Relaxed structures: Na2CS3

In Na2CS3, one Na atom in 12 was replaced by Mg or Zn. All runs used one cell of 36 atoms, in which the atoms and the lattice relaxed.

Na2CS3 (C2/c), relaxed in r2SCAN:
{"group": "C2/c", "cell": {"a": 10.004, "b": 6.329, "c": 8.515, "beta": 107.15}, "sites": [["C", "4e", 0, 0.4113, 0.25], ["Na", "8f", 0.1294, 0.2015, 0.608], ["S", "4e", 0, 0.1392, 0.25], ["S", "8f", 0.132, 0.4512, 0.8872]]}

Na2CS3 (C2/c), relaxed in PBEsol:
{"group": "C2/c", "cell": {"a": 9.912, "b": 6.276, "c": 8.468, "beta": 107.83}, "sites": [["C", "4e", 0, 0.4187, 0.25], ["Na", "8f", 0.1335, 0.1987, 0.6105], ["S", "4e", 0, 0.1443, 0.25], ["S", "8f", 0.1317, 0.4428, 0.8931]]}

Na2CS3 (C2/c), relaxed in r2SCAN+D3(BJ)-ATM:
{"group": "C2/c", "cell": {"a": 9.911, "b": 6.268, "c": 8.417, "beta": 107.47}, "sites": [["C", "4e", 0, 0.4159, 0.25], ["Na", "8f", 0.1313, 0.1981, 0.6094], ["S", "4e", 0, 0.1413, 0.25], ["S", "8f", 0.1327, 0.4457, 0.8908]]}

Mg substituting for Na in Na2CS3 (C2/c), 1 in 12, relaxed in r2SCAN:
36
Lattice="-2.5582 0.0485 8.1595 9.9674 0.0506 -0.0638 -4.9357 9.3267 0.1021" pbc="T T T"
S -1.38 8.919 0.832
Na 1.225 1.434 0.924
Na 5.957 4.306 0.941
Mg 0.941 7.527 0.869
S -1.551 2.859 0.96
S 3.117 6.191 1.123
C 4.436 0.544 1.878
S 4.153 2.224 1.994
C -0.582 3.789 2.035
S -0.641 5.528 1.978
C 4.295 6.908 2.171
S 4.596 8.601 2.169
Na -2.566 7.504 2.931
S 0.672 9.044 2.942
Na 7.92 1.346 3.18
S 0.409 2.964 3.176
S 5.219 5.869 3.198
Na 2.719 4.478 3.359
S 2.283 0.167 4.891
Na 4.755 1.765 4.866
Na -0.413 5.126 4.883
S -2.921 3.383 4.959
S 2.024 6.581 5.138
Na -5.176 8.014 5.129
C -1.875 2.629 6.102
S -1.739 0.91 6.178
S 3.154 4.007 6.219
C 3.027 5.728 6.236
C -1.815 8.719 6.273
S -1.901 7.017 6.527
Na 1.311 1.878 7.006
S -0.96 3.599 7.187
Na -3.759 4.902 7.196
S 4.035 0.321 7.308
S 3.969 6.626 7.376
Na 1.586 8.258 7.426

Mg substituting for Na in Na2CS3 (C2/c), 1 in 12, relaxed in PBEsol:
36
Lattice="-2.585 0.0709 8.0877 9.9011 0.0416 -0.1166 -4.9111 9.2385 0.1514" pbc="T T T"
S -1.388 8.763 0.826
Na 1.225 1.395 0.919
S -1.522 2.772 0.914
Na 5.956 4.246 0.942
Mg 0.933 7.414 0.881
S 3.101 6.075 1.079
C 4.379 0.48 1.837
S 4.094 2.16 1.94
S -0.653 5.443 1.944
C -0.58 3.706 2.011
C 4.256 6.808 2.143
S 4.529 8.503 2.142
Na -2.537 7.424 2.999
S 0.615 8.894 2.984
Na 7.803 1.306 3.095
S 0.383 2.887 3.181
S 5.177 5.784 3.187
Na 2.667 4.414 3.318
S 2.239 0.256 4.813
Na 4.727 1.783 4.817
Na -0.386 5.105 4.84
S -2.923 3.424 4.868
S 2.01 6.583 5.034
Na -5.145 7.986 5.142
C -1.908 2.674 6.042
S -1.776 0.954 6.128
S 3.098 4.01 6.161
C 2.978 5.731 6.168
C -1.855 8.697 6.245
S -1.924 6.986 6.45
Na 1.232 1.913 6.942
Na -3.814 4.89 7.118
S -1.021 3.645 7.15
S 3.939 0.366 7.271
S 3.891 6.629 7.333
Na 1.49 8.212 7.34

Mg substituting for Na in Na2CS3 (C2/c), 1 in 12, relaxed in r2SCAN+D3(BJ)-ATM:
36
Lattice="-2.5546 0.0523 8.0264 9.8898 0.0377 -0.0826 -4.9091 9.2489 0.1115" pbc="T T T"
S -1.41 8.805 0.815
Na 1.208 1.373 0.91
S -1.541 2.78 0.904
Na 5.943 4.254 0.936
Mg 0.914 7.412 0.855
S 3.09 6.085 1.067
C 4.385 0.502 1.848
S 4.137 2.187 1.944
S -0.657 5.448 1.925
C -0.582 3.709 1.985
C 4.251 6.819 2.123
S 4.528 8.512 2.119
S 0.619 8.913 2.945
Na -2.513 7.418 2.974
Na 7.811 1.296 3.1
S 0.398 2.894 3.138
S 5.179 5.797 3.16
Na 2.695 4.391 3.283
S 2.237 0.258 4.791
Na 4.737 1.785 4.81
S -2.897 3.408 4.84
Na -0.388 5.087 4.801
S 2.003 6.55 5.004
Na -5.133 7.99 5.071
C -1.878 2.645 5.998
S -1.765 0.924 6.071
S 3.108 3.979 6.108
C 2.988 5.7 6.119
C -1.838 8.694 6.158
S -1.932 6.984 6.354
Na 1.282 1.904 6.925
S -0.97 3.601 7.097
Na -3.771 4.879 7.061
S 3.989 0.33 7.211
S 3.917 6.596 7.268
Na 1.529 8.192 7.278

Zn substituting for Na in Na2CS3 (C2/c), 1 in 12, relaxed in r2SCAN:
36
Lattice="-2.5834 -0.2578 8.0609 10.1237 0.1798 -0.0438 -4.8938 9.3144 -0.2198" pbc="T T T"
S -1.682 9.182 0.441
Zn 1.626 7.805 0.52
Na 0.92 1.411 0.711
Na 6.098 4.367 0.665
S -1.604 2.828 0.852
S 3.342 6.278 0.866
C 4.365 0.543 1.727
C 4.521 6.966 1.939
S 4.558 2.229 1.991
C -0.583 3.627 1.996
S -0.403 5.336 1.994
S 4.806 8.656 1.994
S 0.567 8.768 2.344
Na -2.418 7.381 2.455
Na 7.708 1.337 2.921
S 5.419 5.885 2.928
Na 2.641 4.346 2.953
S 0.323 2.672 3.111
S -2.945 3.358 4.822
Na -0.247 4.919 4.848
S 2.447 -0.035 4.925
Na 4.962 1.719 4.866
S 2.197 6.461 4.85
Na -5.073 7.9 4.911
S -2.123 0.704 5.852
C -1.993 2.428 5.901
S 3.134 3.823 5.895
C 3.168 5.545 5.93
C -1.622 8.56 6.013
S -1.804 6.902 6.448
Na 1.453 1.729 7.014
S -0.946 3.23 7.013
S 4.193 6.386 7.04
Na 1.882 8.065 7.111
Na -3.53 4.751 7.23
S 4.281 0.191 7.277

Zn substituting for Na in Na2CS3 (C2/c), 1 in 12, relaxed in PBEsol:
36
Lattice="-2.5942 -0.2631 8.015 10.0568 0.1412 -0.0799 -4.8943 9.2091 -0.2218" pbc="T T T"
S -1.716 8.989 0.365
Zn 1.586 7.666 0.493
Na 6.056 4.263 0.631
Na 0.948 1.38 0.699
S -1.598 2.751 0.797
S 3.295 6.148 0.817
C 4.312 0.456 1.677
C 4.461 6.83 1.909
S 4.501 2.139 1.959
C -0.592 3.538 1.964
S -0.381 5.244 1.962
S 4.75 8.517 1.984
S 0.492 8.569 2.309
Na -2.426 7.248 2.454
Na 7.598 1.26 2.836
Na 2.573 4.255 2.907
S 5.341 5.736 2.902
S 0.272 2.571 3.103
S -2.93 3.38 4.738
Na 4.936 1.705 4.841
Na -0.22 4.858 4.81
S 2.186 6.426 4.768
S 2.448 -0.006 4.871
Na -5.073 7.826 4.911
S -2.175 0.715 5.79
C -2.02 2.437 5.844
S 3.062 3.771 5.816
C 3.114 5.493 5.873
C -1.657 8.475 5.974
S -1.831 6.807 6.372
Na 1.376 1.699 6.956
S -0.99 3.228 6.982
S 4.11 6.319 7.019
Na 1.79 7.967 7.058
Na -3.581 4.705 7.17
S 4.213 0.2 7.281

Zn substituting for Na in Na2CS3 (C2/c), 1 in 12, relaxed in r2SCAN+D3(BJ)-ATM:
36
Lattice="-2.5756 -0.2422 7.9427 10.0455 0.1816 -0.058 -4.8521 9.2147 -0.1932" pbc="T T T"
S -1.661 9.054 0.43
Zn 1.598 7.669 0.524
Na 0.919 1.37 0.711
Na 6.05 4.312 0.664
S -1.591 2.774 0.825
S 3.333 6.163 0.831
C 4.334 0.511 1.701
C 4.486 6.866 1.923
S 4.529 2.195 1.967
C -0.575 3.566 1.975
S -0.383 5.273 1.972
S 4.75 8.557 1.975
S 0.562 8.633 2.357
Na -2.397 7.274 2.458
Na 7.615 1.311 2.86
Na 2.606 4.279 2.899
S 5.381 5.801 2.929
S 0.318 2.608 3.097
S -2.913 3.377 4.73
S 2.418 0.029 4.803
Na 4.944 1.753 4.821
Na -0.214 4.891 4.791
S 2.181 6.451 4.75
Na -5.014 7.855 4.883
S -2.11 0.726 5.772
C -1.979 2.449 5.822
S 3.095 3.809 5.795
C 3.135 5.531 5.838
C -1.624 8.506 5.914
S -1.808 6.84 6.313
Na 1.408 1.755 6.891
S -0.951 3.25 6.952
S 4.146 6.363 6.964
Na 1.839 8.023 7.011
Na -3.529 4.732 7.123
S 4.224 0.218 7.177
